Crystal record: Lu2MnFe3 (P3m1)

The starting structure is that of LuMn2 (P63/mmc), with the Mn on one of its sites replaced by Fe.

VASP relaxed the atoms and the lattice in PBE, with PBE PAW potentials (Mn_pv, Fe_pv, Lu_3), a 520 eV cutoff, Gaussian smearing of 0.1 eV and 6×6×2 k-points along the computed cell's own vectors. The spins are collinear and spin–orbit coupling is left out, so no moment has an orbital part. An atom's moment is the part within a sphere round it, so the atoms' moments needn't add up to the cell's. In a test, such moments on V to Ni lay typically 0.2 to 0.4 μB from measured ordered moments. In a test, a search of spin orders like the one below ended with antiparallel spins for three in four known antiferromagnets, and with parallel ones for seven in eight ferromagnets.

Computing times, on virtual CPUs of a shared Intel Xeon server
Method | k-points | Work | Runs | Total CPU time
PBE (VASP) | 6×6×2 | 1 cell of 24 atoms, relaxed | 8 | 10 h
A total includes any relaxation, mostly from another method's geometry, and further runs for band edges, spin states, other properties or references, whose cells and meshes can differ.

The relaxed crystal lies within 0.1 Å of the higher symmetry P63/mmc. In a test of crystals so near a higher symmetry, about one in twenty had stopped over 1 meV per atom short of its minimum. The PBE formation energy is against the pure elements, each relaxed by the same method, and has no fitted corrections. In a test on known compounds, such values lay typically 0.05 eV per atom from measured enthalpies, and over 0.18 in one case of ten. It doesn't show whether the crystal is stable against other compounds.

Net spin moment of the 24-atom cell: PBE gives 0.00 μB
Formation energy: PBE gives −0.106 eV/atom
Volume: PBE gives 15.14 Å³ per atom

In PBE the state given has antiparallel spins that cancel, and no gap or one of under 0.1 eV. Its spins started with sizes of 4 μB on Mn and 3 μB on Fe. The cell was doubled to hold this order. The crystal was first relaxed from a start with parallel spins, and two other patterns of signs were then tried at that geometry. The lower lay 4 meV per atom of Fe or Mn below the first state, so it was relaxed in its turn and is the one given. The first had antiparallel spins that don't cancel, with a net moment of 19.18 μB for this cell. So small a difference leaves the true order open. The relaxation kept the symmetry of the atoms and their starting spins. Any distortions of under 0.02 Å were then averaged out. The crystal started in the space group P63/mmc and ended in P3m1. That change may belong to this one state at 0 K, and need not be seen in a sample.

The crystal is trigonal (P3m1). Its 24-atom cell in POSCAR format:
Lu2MnFe3
1.0
5.0502 0 0
-2.5251 4.3736 0
0 0 16.4458
Mn Fe Lu
4 12 8
Direct
0 0 0.0007
0 0 0.2505
0 0 0.5007
0 0 0.7505
0.8315 0.1685 0.3741
0.8315 0.6631 0.3741
0.3369 0.1685 0.3741
0.1672 0.8328 0.1253
0.1672 0.3345 0.1253
0.6655 0.8328 0.1253
0.8315 0.1685 0.8741
0.8315 0.6631 0.8741
0.3369 0.1685 0.8741
0.1672 0.8328 0.6253
0.1672 0.3345 0.6253
0.6655 0.8328 0.6253
0.3333 0.6667 0.4683
0.6667 0.3333 0.0321
0.6667 0.3333 0.2189
0.3333 0.6667 0.2814
0.3333 0.6667 0.9683
0.6667 0.3333 0.5321
0.6667 0.3333 0.7189
0.3333 0.6667 0.7814

Spin moments in μB, in the same order of atoms:
PBE: 2.08 1.35 −2.08 −1.35 1.54 1.54 1.54 1.59 1.59 1.59 −1.54 −1.54 −1.54 −1.59 −1.59 −1.59 −0.01 −0.23 −0.40 −0.38 0.01 0.23 0.40 0.38